Computed properties of MgSnGeO5 (C2/c)

This crystal was derived from CdSnGeO5 (C2/c) by replacing Cd by Mg.

We optimised the atoms and lattice with plane-wave r2SCAN in VASP, keeping the symmetry. We then ran the hybrid HSE06 (VASP) on the result. For comparison we relaxed it with PBEsol (GPAW).

Computing times, on virtual CPUs of a shared Intel Xeon server
Method | k-points | One run
r2SCAN (VASP) | 5×5×4 | not given
r2SCAN (GPAW) | 5×5×4 | 23 min on 8 CPUs
PBEsol (GPAW) | 5×5×4 | 2.9 min on 8 CPUs
HSE06 (VASP) | 3×3×2 | not given
One run is the wall time to compute the 16-atom cell from scratch, at fixed geometry with those k-points, plus any analysis of its bands, orbitals and charges, which differs between methods.

A machine-learned potential finds that this structure, once disturbed, distorts and gains at least 51 meV per atom.

The crystal is monoclinic (C2/c). Its primitive cell in POSCAR format:
MgSnGeO5
1.0
3.2527 -4.3758 0.0128
3.2527 4.3758 0.0128
-2.882 0 6.673
O Ge Mg Sn
10 2 2 2
Direct
0.8971 0.1029 0.75
0.1029 0.8971 0.25
0.941 0.3444 0.1456
0.059 0.6556 0.8544
0.6556 0.059 0.3544
0.3444 0.941 0.6456
0.7154 0.6187 0.4284
0.2846 0.3813 0.5716
0.3813 0.2846 0.0716
0.6187 0.7154 0.9284
0.3211 0.6789 0.75
0.6789 0.3211 0.25
0.6667 0.3333 0.75
0.3333 0.6667 0.25
0 0 0.5
0 0 0

Band gap (eV): r2SCAN gives 2.80, HSE06 gives 3.92, PBEsol gives 2.06
Formation energy (eV/atom): r2SCAN gives −2.099, PBEsol gives −1.936
Volume per atom (Å³): r2SCAN gives 11.89, PBEsol gives 11.94
Harmonic-mean electron mass (m_e): r2SCAN gives 0.312

In r2SCAN the gap is direct; the valence edge is mainly O p; the conduction edge is mainly O s and Sn s.

At 0 K, the machine-learned potential SevenNet-l3i5 finds it unstable, with imaginary vibration at the zone centre (down to 103i cm⁻¹).